Crystal record: Au2AgSn (Pm)

Au2AgSn was modelled from Au2InSn (Pm) by replacing In by Ag.

How was it computed?
Our DFT code relaxed the cell in PBEsol, with our DFT code's soft PAW datasets, plane waves to 420 eV, Gaussian smearing of 0.1 eV.

Computing times, on virtual CPUs of a shared Intel Xeon server
Method | k-points | One run
PBEsol (our DFT code) | 11×10×8 | 4.1 min on 1 CPU
HLE17 (VASP) | 11×10×8 | not given
HSE06 (our DFT code) | 9×8×7 | 3.8 min on 4 CPUs
HSEsol (our DFT code) | 9×8×7 | 2.7 min on 4 CPUs
One run is the wall time to compute the 4-atom cell from scratch, at fixed geometry with those k-points, plus any analysis of its bands, orbitals and charges, which differs between methods.

The cell's proportions changed by 26% as it relaxed. The plasma energy is the unscreened one, from the bands' slopes on the Fermi surface, which was sampled on a fine grid of its own, and not on the k-mesh. It is not the plasmon's energy, which is shifted by transitions between bands. Among metals that have been measured, Drude fits to optical data mostly come within 10% of such values for simple and noble metals. They are up to about 40% lower for transition metals and their compounds, and lower still for strongly correlated ones. The mean over directions is a root mean square. Spin-orbit coupling can matter with Au: in tests on metals with 5d elements, it lowered the plasma energy by 5% typically and 17% at most. The product ρλ of resistivity and mean free path follows from the Fermi surface alone, which was sampled on a fine grid of its own, and not on the k-mesh. It assumes one mean free path λ for all electrons, and gives neither ρ nor λ by itself. The smaller it is, the less resistivity a thin film's or wire's surfaces add. As a guide to real films it is rough: among metals that have been measured, fits to resistivity against thickness match it for some, and are larger for most, at times tenfold. The mean over directions is a harmonic one. Spin-orbit coupling can matter with Au: in tests on W and Pt, it raised ρλ by 10 to 25%.

Where are the atoms?
data_Au2AgSn
_symmetry_space_group_name_H-M 'Pm'
_symmetry_Int_Tables_number 6
_cell_length_a 3.229
_cell_length_b 4.441
_cell_length_c 5.549
_cell_angle_alpha 90
_cell_angle_beta 105.86
_cell_angle_gamma 90
loop_
_atom_site_label
_atom_site_fract_x
_atom_site_fract_y
_atom_site_fract_z
Ag1 0.7522 0 0.4934
Sn1 0.4511 0.5 0.864
Au1 0.0251 0 0.0308
Au2 0.1898 0.5 0.3554

What does the calculation predict?
Property | PBEsol
Formation energy (eV/atom) | −0.068
Volume per atom (Å³) | 19.14
Drude plasma energy (mean over directions), in eV | 6.72
Resistivity times mean free path, ρλ (mean over directions), in 10⁻¹⁶ Ω m² | 11.8

It has no band gap in PBEsol. It has none in HSE06 or HSEsol either. r2SCAN in our DFT code has no result, as it relaxes the parent to another structure.

What is known of its stability?
At 0 K, PBEsol finds an imaginary vibration in a supercell of 96 atoms, which may only come from too few k-points. The machine-learned potential MACE-MPA-0 relaxes the crystal into a higher symmetry, or very nearly so.